GaAlB2P4 (Cm)

The starting structure is that of BP (F-43m), with 1/4 of the B replaced by Ga and 1/4 of the B replaced by Al in one ordered arrangement.

Our DFT code relaxed the cell in r2SCAN, with our DFT code's soft PAW datasets, plane waves to 500 eV, Gaussian smearing of 0.02 eV. That geometry also served for the hybrid HSE06 (our DFT code). A copy was also relaxed with PBEsol (our DFT code).

Computing times, on virtual CPUs of a shared AMD EPYC server
Method | k-points | One run
r2SCAN (our DFT code) | 8×8×4 | 70 s on 1 CPU
r2SCAN (VASP) | 8×8×4 | not given
PBEsol (our DFT code) | 8×8×4 | 31 s on 1 CPU
r2SCAN+D3(BJ)-ATM (our DFT code) | 8×8×4 | 36 s on 1 CPU
HSE06 (our DFT code) | 5×5×3 | 56 s on 1 CPU
One run is the wall time to compute the 8-atom cell from scratch, at fixed geometry with those k-points, plus any analysis of its bands, orbitals and charges, which differs between methods. Semilocal runs correct the energies, forces and stresses of HSE06 (our DFT code) for a coarse k-mesh, and a single run's time leaves them out.

The formation energy's elemental references include orthorhombic P. The hardness isn't simulated, but is estimated as 0.151 times the shear modulus, by Teter's empirical rule. In tests on known covalent crystals, that was typically within 20% of the measured hardness, and at times 50% off. It leaves out the hardening of real samples by alloying, dopants and other defects. The HSE06 k-mesh is coarse, which can put its gap about 0.1 eV off.

The crystal is monoclinic (Cm). Its primitive cell in fractional coordinates:
a, b, c = 6.062, 6.062, 6.25 Å; α, β, γ = 98.64°, 98.64°, 33.53°
B 0.9958 0.9958 0.978
B 0.2545 0.2545 0.766
Al 0.7463 0.7463 0.2459
P 0.3033 0.3033 0.4771
P 0.544 0.544 0.1439
P 0.8215 0.8215 0.916
P 0.0799 0.0799 0.721
Ga 0.5046 0.5046 0.5021

Band gap (eV): r2SCAN gives 0.94, HSE06 gives 1.36, PBEsol gives 0.49
Formation energy (eV/atom): r2SCAN gives −0.365, PBEsol gives −0.289
Volume per atom (Å³): r2SCAN gives 15.66, PBEsol gives 15.47
Bulk modulus (GPa): PBEsol gives 116
Vickers hardness estimate (GPa): PBEsol gives 12.1
Harmonic-mean electron mass (m_e): r2SCAN gives 0.373, HSE06 gives 0.358, PBEsol gives 0.368

In r2SCAN the gap is indirect; the valence edge is mainly P p.

At 0 K, PBEsol finds no imaginary vibration at the zone centre.